Relaxed structures: In3Al2N2P3

In In3Al2N2P3, every P atom was replaced by As or Sb. Each began in the structure of In3Al2N2P3, and the atoms and the lattice relaxed within its symmetry.

In3Al2N2P3 (R3m), relaxed in PBEsol (Quantum ESPRESSO):
{"group": "R3m", "cell": {"a": 3.772, "c": 46.42}, "sites": [["Al", "3a", 0, 0, 0.411], ["Al", "3a", 0, 0, 0.597], ["In", "3a", 0, 0, 0.0051], ["In", "3a", 0, 0, 0.1909], ["In", "3a", 0, 0, 0.798], ["N", "3a", 0, 0, 0.4513], ["N", "3a", 0, 0, 0.8443], ["P", "3a", 0, 0, 0.059], ["P", "3a", 0, 0, 0.2459], ["P", "3a", 0, 0, 0.6475]]}

In3Al2N2As3 (R3m), relaxed in PBEsol (Quantum ESPRESSO):
{"group": "R3m", "cell": {"a": 3.853, "c": 47.784}, "sites": [["Al", "3a", 0, 0, 0.4134], ["Al", "3a", 0, 0, 0.596], ["As", "3a", 0, 0, 0.0604], ["As", "3a", 0, 0, 0.244], ["As", "3a", 0, 0, 0.6473], ["In", "3a", 0, 0, 0.0065], ["In", "3a", 0, 0, 0.1885], ["In", "3a", 0, 0, 0.7982], ["N", "3a", 0, 0, 0.4525], ["N", "3a", 0, 0, 0.8432]]}

In3Al2N2Sb3 (R3m), relaxed in PBEsol (Quantum ESPRESSO):
{"group": "R3m", "cell": {"a": 4.033, "c": 50.746}, "sites": [["Al", "3a", 0, 0, 0.4052], ["Al", "3a", 0, 0, 0.5816], ["In", "3a", 0, 0, 0.2011], ["In", "3a", 0, 0, 0.8159], ["In", "3a", 0, 0, 0.9918], ["N", "3a", 0, 0, 0.1589], ["N", "3a", 0, 0, 0.5451], ["Sb", "3a", 0, 0, 0.353], ["Sb", "3a", 0, 0, 0.7597], ["Sb", "3a", 0, 0, 0.9378]]}

In3Al2N2As3 (R3m), held on the lattice of In3Al2N2P3, relaxed in r2SCAN (VASP):
{"group": "R3m", "cell": {"a": 3.79, "c": 46.464}, "sites": [["Al", "3a", 0, 0, 0.4041], ["Al", "3a", 0, 0, 0.5869], ["As", "3a", 0, 0, 0.353], ["As", "3a", 0, 0, 0.7557], ["As", "3a", 0, 0, 0.9396], ["In", "3a", 0, 0, 0.202], ["In", "3a", 0, 0, 0.8111], ["In", "3a", 0, 0, 0.9939], ["N", "3a", 0, 0, 0.1562], ["N", "3a", 0, 0, 0.5473]]}

In3Al2N2As3 (R3m), held on the lattice of In3Al2N2P3, relaxed in PBEsol (Quantum ESPRESSO):
{"group": "R3m", "cell": {"a": 3.773, "c": 46.387}, "sites": [["Al", "3a", 0, 0, 0.4044], ["Al", "3a", 0, 0, 0.5865], ["As", "3a", 0, 0, 0.3531], ["As", "3a", 0, 0, 0.7563], ["As", "3a", 0, 0, 0.9395], ["In", "3a", 0, 0, 0.2019], ["In", "3a", 0, 0, 0.8117], ["In", "3a", 0, 0, 0.9936], ["N", "3a", 0, 0, 0.1563], ["N", "3a", 0, 0, 0.5467]]}
